BeHgSi2As4 (I-4)

This crystal was modelled from BeCdSi2As4 (I-4) by replacing Cd by Hg.

r2SCAN: meta-GGA DFT (VASP), gave the structure
HSE06: hybrid DFT (VASP), at the r2SCAN geometry
PBEsol: plane-wave DFT (VASP), relaxed for itself
MACE-MPA-0: machine-learned potential, relaxed for itself

Computing times, on virtual CPUs of a shared Intel Xeon server
Method | k-points | One run
r2SCAN (VASP) | 9×9×9 | not given
r2SCAN (GPAW) | 9×9×9 | 8.3 min on 8 CPUs
PBEsol (VASP) | 9×9×9 | not given
SCAN (GPAW) | 9×9×9 | 5.7 min on 8 CPUs
mTASK (VASP) | 9×9×9 | not given
HSE06 (VASP) | 5×5×5 | not given
HSE12s (VASP) | 3×3×3 | not given
MACE-MPA-0 | n/a | under 1 s on 1 CPU
One run is the wall time to compute the 8-atom cell from scratch, at fixed geometry with those k-points, plus any analysis of its bands, orbitals and charges, which differs between methods. Semilocal runs correct the energies, forces and stresses of HSE12s (VASP) for a coarse k-mesh, and a single run's time leaves them out.

Spin-orbit coupling is left out of the properties listed below, though the crystal holds Hg.

data_BeHgSi2As4
_symmetry_space_group_name_H-M 'I-4'
_symmetry_Int_Tables_number 82
_cell_length_a 5.593
_cell_length_b 5.593
_cell_length_c 10.948
_cell_angle_alpha 90
_cell_angle_beta 90
_cell_angle_gamma 90
loop_
_atom_site_label
_atom_site_fract_x
_atom_site_fract_y
_atom_site_fract_z
Be1 0 0 0
Si1 0 0 0.5
Si2 0 0.5 0.25
As1 0.2254 0.2621 0.1146
Hg1 0.5 0 0.25

Be has 4 As at 2.30 Å; Si has 4 As at 2.36 to 2.39 Å; Hg has 4 As at 2.59 Å.

Band gap (eV): r2SCAN gives 1.33, HSE06 gives 1.71, PBEsol gives 0.94
Formation energy (eV/atom): r2SCAN gives −0.134, PBEsol gives −0.068, MACE-MPA-0 gives −0.059
Volume per atom (Å³): r2SCAN gives 21.41, PBEsol gives 21.24, MACE-MPA-0 gives 22.13
Bulk modulus (GPa): MACE-MPA-0 gives 71
Harmonic-mean hole mass (m_e): r2SCAN gives 0.19, PBEsol gives 0.16

In r2SCAN the gap is indirect; the valence edge is mainly As p; the conduction edge is mainly Si s, As s and As p.

At 0 K, MACE-MPA-0 finds no imaginary vibration in a supercell of 64 atoms.